Crystal record: BaLa2Ir (R3m)

BaLa2Ir was modelled from BaLa2Co (R3m) by replacing Co by Ru, then replacing Ru by Ir.

How was it computed?
Our DFT code relaxed the cell in PBEsol, with our DFT code's soft PAW datasets, plane waves to 420 eV, Gaussian smearing of 0.1 eV. A copy was also relaxed with the hybrid HSE06 (our DFT code), the machine-learned potential MACE-MPA-0 and MS-B86bl (VASP).

Computing times, on virtual CPUs of a shared AMD EPYC server
Method | k-points | One run
PBEsol (our DFT code) | 10×10×10 | 53 s on 1 CPU
MS-B86bl (VASP) | 10×10×10 | not given
r2SCAN (our DFT code) | 10×10×10 | 60 s on 1 CPU
HSE06 (our DFT code) | 8×8×8 | 55 s on 8 CPUs
MACE-MPA-0 | n/a | under 1 s on 1 CPU
One run is the wall time to compute the 4-atom cell from scratch, at fixed geometry with those k-points, plus any analysis of its bands, orbitals and charges, which differs between methods.

The Fermi velocity is from interpolated bands, which at times puts it 10 to 20% too low. HSE06 tends to make a metal's bands too wide and its moments too large, so a GGA is often nearer to measurement. MS-B86bl is a meta-GGA “made simple”, meant for molecules on metals. The density of states is a broadened average over interpolated bands, and can be 20% or more from the value at the Fermi level itself.

Where are the atoms?
The crystal is trigonal (R3m). Its primitive cell in extended XYZ format, in Å:
4
Lattice="-4.2326 0 0 2.1163 -3.6655 0 2.1163 1.2218 9.831" pbc="T T T"
Ir 0 0 4.849
Ba 0 0 0.001
La 0 -2.444 3.397
La 2.116 -1.222 6.314

What is known of its stability?
At 0 K, PBEsol finds no imaginary vibration at the zone centre.

What does the calculation predict?
Property | PBEsol | HSE06 | MACE-MPA-0 | MS-B86bl
Formation energy (eV/atom) | −0.385 | −0.504 | −0.466 | −0.414
Volume per atom (Å³) | 38.13 | 41.39 | 40.81 | 41.03
Bulk modulus (GPa) | n/a | n/a | 22 | n/a
Density of states at E_F (states/eV per atom) | 0.98 | 0.82 | n/a | 0.94
Shear modulus (GPa) | n/a | n/a | 11 | n/a
Debye temperature from elasticity (K) | n/a | n/a | 128 | n/a
Highest phonon at Γ (cm⁻¹) | 137 | 137 | 125 | n/a
Mean Fermi velocity (10⁵ m/s) | 2.9 | 3.4 | n/a | 2.9

It has no band gap in PBEsol. It has none in HSE06 either.